Relaxed structures: ZrO2

In ZrO2, a fraction x of the Zr atoms was replaced by Ti. Every composition used one cell of 12 atoms with 4 of these sites, and the atoms and the lattice relaxed.

ZrTi3O8 (I-42m), unstable to distortion according to a learned potential, relaxed in PBEsol (VASP):
{"group": "I-42m", "cell": {"a": 4.844, "c": 10.354}, "sites": [["O", "8i", 0.2198, 0.2198, 0.3319], ["O", "8i", 0.2299, 0.2299, 0.0905], ["Ti", "2a", 0, 0, 0], ["Ti", "4d", 0, 0.5, 0.25], ["Zr", "2b", 0, 0, 0.5]]}
